Relaxed structures: HfZrVN3

The amount of F in HfZrVN3 was varied, by putting it in place of one N atom (next to 3 V and 3 Zr) in cells of 24 and 12 atoms. In each cell the atoms and the lattice relaxed.

HfZrVN3 (P3m1), relaxed in PBEsol (SIESTA) (doubtful):
{"group": "P3m1", "cell": {"a": 3.134, "c": 7.505}, "sites": [["Hf", "1c", "2/3", "1/3", 0.8468], ["N", "1a", 0, 0, 0.6726], ["N", "1b", "1/3", "2/3", 0.0128], ["N", "1c", "2/3", "1/3", 0.3123], ["V", "1a", 0, 0, 0.1688], ["Zr", "1b", "1/3", "2/3", 0.4866]]}

F substituting for N (next to 3 V and 3 Zr) in HfZrVN3 (P3m1), 16.7% F, spin-polarized, relaxed in PBE (our DFT code) (doubtful):
12
Lattice="1.5833 0 2.7423 1.5833 0 -2.7423 0 17.7661 0" pbc="T T T"
F 1.583 4.019 -0.914
Hf 1.583 8.016 -0.914
N 1.583 11.586 -0.914
Hf 1.583 15.625 -0.914
Zr 0 5.421 0
N 0 9.297 0
Zr 0 12.873 0
N 0 16.972 0
V 1.583 0.084 0.914
N 1.583 6.754 0.914
V 1.583 10.558 0.914
N 1.583 14.274 0.914

F substituting for N (next to 3 V and 3 Zr) in HfZrVN3 (P3m1), 16.7% F, spin-polarized, relaxed in PBEsol (SIESTA) (doubtful):
12
Lattice="1.5665 0 2.7133 1.5665 0 -2.7133 0 16.8593 0" pbc="T T T"
F 1.567 3.484 -0.904
Hf 1.567 7.472 -0.904
N 1.567 11.008 -0.904
Hf 1.567 15.025 -0.904
Zr 0 4.889 0
N 0 8.753 0
Zr 0 12.3 0
N 0 16.364 0
V 1.567 0.392 0.904
N 1.567 6.223 0.904
V 1.567 9.983 0.904
N 1.567 13.691 0.904
